Relaxed structures: PbCdOCl2

Films of PbCdOCl2 with (010) faces were cut to different thicknesses. Each has the bulk's composition, and bare surfaces. The in-plane lattice was held at the bulk's, and all atoms relaxed.

PbCdOCl2 (P21/c), relaxed in r2SCAN+rVV10:
{"group": "P2_1/c", "cell": {"a": 6.324, "b": 11.927, "c": 5.92, "beta": 95.73}, "sites": [["Cd", "4e", 0.4688, 0.6519, 0.631], ["Cl", "4e", 0.0891, 0.6552, 0.7145], ["Cl", "4e", 0.3747, 0.5415, 0.2332], ["O", "4e", 0.3472, 0.2454, 0.5881], ["Pb", "4e", 0.167, 0.1413, 0.3169]]}

The (010) surface of PbCdOCl2 (P21/c), 6.0 Å film, relaxed in HSE06:
10
Lattice="5.9988 0.0162 0 -0.6073 6.366 0 0 0 18.0978" pbc="T T F"
Cl 4.582 3.038 6.136
Cl 1.098 0.43 7.808
Pb 3.541 5.124 7.798
Cd 0.286 2.77 7.908
O 1.891 3.942 8.836
O 4.891 3.95 9.262
Cd 3.286 2.778 10.19
Cl 4.097 0.438 10.29
Pb 0.542 5.116 10.3
Cl 1.583 3.03 11.962

The (010) surface of PbCdOCl2 (P21/c), 6.0 Å film, relaxed in PBEsol:
10
Lattice="5.9326 0.0001 0 -0.6175 6.2442 0 0 0 18.0978" pbc="T T F"
Cl 4.459 2.907 6.207
Cl 1.127 0.405 7.813
Pb 3.518 5.074 7.784
Cd 0.259 2.706 7.941
O 1.868 3.886 8.821
O 4.835 3.886 9.276
Cd 3.225 2.706 10.157
Cl 4.094 0.405 10.285
Pb 0.552 5.074 10.314
Cl 1.493 2.907 11.89

The (010) surface of PbCdOCl2 (P21/c), 6.0 Å film, relaxed in r2SCAN:
10
Lattice="5.9681 -0.001 0 -0.6224 6.3369 0 0 0 18.0978" pbc="T T F"
Cl 4.404 2.825 6.303
Pb 3.536 5.147 7.768
Cl 1.205 0.472 7.854
Cd 0.265 2.761 7.987
O 1.887 3.994 8.819
O 4.871 3.993 9.279
Cd 3.249 2.76 10.111
Cl 4.189 0.471 10.244
Pb 0.551 5.147 10.33
Cl 1.42 2.826 11.795

The (010) surface of PbCdOCl2 (P21/c), 6.0 Å film, relaxed in r2SCAN+rVV10:
10
Lattice="5.9199 -0.0071 0 -0.6239 6.2926 0 0 0 18.0978" pbc="T T F"
Cl 4.289 2.708 6.406
Pb 3.519 5.141 7.755
Cl 1.246 0.483 7.873
Cd 0.258 2.742 8.029
O 1.878 4.005 8.812
O 4.837 4.002 9.286
Cd 3.218 2.738 10.068
Cl 4.206 0.479 10.225
Pb 0.559 5.144 10.343
Cl 1.329 2.712 11.692

The (010) surface of PbCdOCl2 (P21/c), 12.0 Å film, relaxed in HSE06:
20
Lattice="5.9988 0.0162 0 -0.6073 6.366 0 0 0 24.1221" pbc="T T F"
Cl 4.793 3.065 6.04
Pb 3.653 5.15 7.649
Cl 1.203 0.444 7.748
Cd 0.447 2.809 7.878
O 2.053 3.999 8.817
O 5.037 4.079 9.093
Cl 4.224 0.577 10.11
Cd 3.465 2.959 10.224
Pb 0.614 5.226 10.171
Cl 1.203 2.456 11.574
Cl 4.188 3.926 12.548
Cd 1.926 3.423 13.898
Pb 4.777 1.156 13.951
Cl 1.167 5.805 14.012
O 0.355 2.303 15.029
O 3.339 2.383 15.305
Cd 4.945 3.574 16.245
Cl 4.188 5.939 16.374
Pb 1.738 1.232 16.473
Cl 0.598 3.317 18.082

The (010) surface of PbCdOCl2 (P21/c), 12.0 Å film, relaxed in PBEsol:
20
Lattice="5.9326 0.0001 0 -0.6175 6.2442 0 0 0 24.1221" pbc="T T F"
Cl 4.65 2.939 6.187
Pb 3.618 5.098 7.721
Cl 1.223 0.423 7.843
Cd 0.417 2.75 7.974
O 2.024 3.935 8.881
O 4.973 4.002 9.181
Cl 4.199 0.517 10.22
Cd 3.41 2.875 10.266
Pb 0.617 5.164 10.285
Cl 1.156 2.382 11.561
Cl 4.159 3.862 12.562
Pb 4.698 1.08 13.837
Cd 1.906 3.37 13.856
Cl 1.116 5.727 13.902
O 0.342 2.242 14.941
O 3.291 2.309 15.241
Cd 4.898 3.495 16.149
Cl 4.092 5.821 16.279
Pb 1.697 1.146 16.402
Cl 0.665 3.306 17.935

The (010) surface of PbCdOCl2 (P21/c), 12.0 Å film, relaxed in r2SCAN:
20
Lattice="5.9681 -0.001 0 -0.6224 6.3369 0 0 0 24.1221" pbc="T T F"
Cl 4.614 2.846 6.26
Pb 3.644 5.138 7.671
Cl 1.288 0.458 7.811
Cd 0.425 2.777 8.023
O 2.051 4.021 8.87
O 5.028 4.113 9.165
Cl 4.279 0.605 10.125
Pb 0.64 5.277 10.242
Cd 3.455 2.969 10.256
Cl 1.183 2.393 11.54
Cl 4.163 3.943 12.582
Pb 4.706 1.059 13.88
Cd 1.891 3.366 13.866
Cl 1.067 5.731 13.997
O 0.318 2.223 14.957
O 3.295 2.315 15.252
Cd 4.92 3.559 16.099
Cl 4.057 5.878 16.311
Pb 1.702 1.198 16.451
Cl 0.732 3.49 17.862

The (010) surface of PbCdOCl2 (P21/c), 12.0 Å film, relaxed in r2SCAN+rVV10:
20
Lattice="5.9199 -0.0071 0 -0.6239 6.2926 0 0 0 24.1221" pbc="T T F"
Cl 4.491 2.711 6.408
Pb 3.626 5.104 7.709
Cl 1.322 0.445 7.866
Cd 0.425 2.74 8.103
O 2.045 4.001 8.916
O 5.003 4.096 9.216
Cl 4.272 0.581 10.17
Cd 3.438 2.935 10.277
Pb 0.654 5.255 10.306
Cl 1.162 2.343 11.535
Cl 4.134 3.943 12.587
Pb 4.642 1.03 13.816
Cd 1.858 3.35 13.845
Cl 1.024 5.704 13.952
O 0.293 2.19 14.906
O 3.251 2.284 15.206
Cd 4.871 3.546 16.02
Cl 3.974 5.84 16.256
Pb 1.67 1.182 16.414
Cl 0.805 3.574 17.714

The (010) surface of PbCdOCl2 (P21/c), 18.1 Å film, relaxed in HSE06:
30
Lattice="5.9988 0.0162 0 -0.6073 6.366 0 0 0 30.1464" pbc="T T F"
Cl 4.732 3.047 5.964
Pb 3.589 5.13 7.571
Cl 1.14 0.426 7.668
Cd 0.384 2.79 7.804
O 1.99 3.981 8.748
O 4.977 4.067 9.014
Cl 4.162 0.573 10.022
Pb 0.55 5.214 10.093
Cd 3.406 2.955 10.159
Cl 1.146 2.451 11.532
Cl 4.141 3.93 12.457
Pb 4.794 1.146 13.815
Cd 1.871 3.414 13.857
Cl 1.172 5.817 13.925
O 0.304 2.276 15.019
O 3.303 2.284 15.127
Cl 4.171 5.826 16.221
Pb 1.795 1.138 16.332
Cd 4.87 3.422 16.29
Cl 1.141 3.922 17.689
Cl 4.145 2.459 18.615
Cd 0.406 2.947 19.987
Cl 1.163 0.565 20.124
Pb 3.549 5.223 20.054
O 1.978 4.059 21.133
O 4.989 3.989 21.398
Cd 3.383 2.798 22.342
Cl 4.139 0.434 22.478
Pb 0.59 5.122 22.576
Cl 1.733 3.039 24.182

The (010) surface of PbCdOCl2 (P21/c), 18.1 Å film, relaxed in PBEsol:
30
Lattice="5.9326 0.0001 0 -0.6175 6.2442 0 0 0 30.1464" pbc="T T F"
Cl 4.592 2.92 6.179
Pb 3.552 5.074 7.715
Cl 1.157 0.4 7.835
Cd 0.355 2.728 7.969
O 1.961 3.911 8.885
O 4.914 3.984 9.173
Cl 4.138 0.508 10.204
Cd 3.351 2.866 10.275
Pb 0.551 5.146 10.28
Cl 1.102 2.378 11.591
Cl 4.118 3.867 12.542
Pb 4.731 1.08 13.787
Cd 1.854 3.365 13.885
Cl 1.129 5.741 13.912
O 0.301 2.23 15.012
O 3.267 2.23 15.135
Cl 4.095 5.741 16.235
Cd 4.82 3.365 16.262
Pb 1.765 1.08 16.359
Cl 1.152 3.867 17.604
Cl 4.069 2.378 18.555
Cl 1.172 0.508 19.942
Cd 0.385 2.866 19.872
Pb 3.517 5.146 19.867
O 1.948 3.984 20.973
O 4.927 3.912 21.261
Cd 3.322 2.728 22.178
Cl 4.124 0.4 22.311
Pb 0.586 5.074 22.431
Cl 1.625 2.92 23.968

The (010) surface of PbCdOCl2 (P21/c), 18.1 Å film, relaxed in r2SCAN:
30
Lattice="5.9681 -0.001 0 -0.6224 6.3369 0 0 0 30.1464" pbc="T T F"
Cl 4.553 2.832 6.229
Pb 3.576 5.116 7.642
Cl 1.221 0.44 7.776
Cd 0.357 2.758 8.001
O 1.984 4.002 8.85
O 4.963 4.101 9.136
Cl 4.218 0.606 10.085
Cd 3.391 2.97 10.246
Pb 0.573 5.267 10.211
Cl 1.127 2.401 11.556
Cl 4.121 3.941 12.549
Pb 4.734 1.079 13.791
Cd 1.837 3.374 13.889
Cl 1.099 5.77 13.934
O 0.273 2.22 15.012
O 3.258 2.219 15.135
Cl 4.083 5.769 16.212
Cd 4.821 3.373 16.258
Pb 1.749 1.079 16.356
Cl 1.136 3.942 17.597
Cl 4.111 2.401 18.59
Cd 0.407 2.97 19.9
Pb 3.557 5.266 19.936
Cl 1.234 0.607 20.062
O 1.979 4.101 21.01
O 4.968 4.002 21.296
Cd 3.341 2.757 22.146
Cl 4.205 0.44 22.37
Pb 0.592 5.117 22.505
Cl 1.569 2.833 23.917

The (010) surface of PbCdOCl2 (P21/c), 18.1 Å film, relaxed in r2SCAN+rVV10:
30
Lattice="5.9199 -0.0071 0 -0.6239 6.2926 0 0 0 30.1464" pbc="T T F"
Cl 4.43 2.701 6.438
Pb 3.562 5.092 7.731
Cl 1.262 0.439 7.885
Cd 0.361 2.73 8.14
O 1.983 3.995 8.951
O 4.943 4.097 9.242
Cl 4.215 0.596 10.18
Cd 3.38 2.951 10.325
Pb 0.592 5.261 10.327
Cl 1.106 2.357 11.595
Cl 4.092 3.946 12.617
Pb 4.661 1.051 13.776
Cd 1.791 3.357 13.916
Cl 1.052 5.743 13.937
O 0.239 2.19 15.011
O 3.199 2.186 15.136
Cd 4.751 3.354 16.23
Cl 4.012 5.739 16.21
Pb 1.701 1.055 16.37
Cl 1.132 3.95 17.529
Cl 4.066 2.353 18.552
Cd 0.42 2.955 19.821
Pb 3.552 5.258 19.819
Cl 1.255 0.599 19.966
O 1.983 4.101 20.904
O 4.943 3.992 21.195
Cd 3.321 2.726 22.006
Cl 4.222 0.436 22.261
Pb 0.602 5.095 22.415
Cl 1.47 2.705 23.708
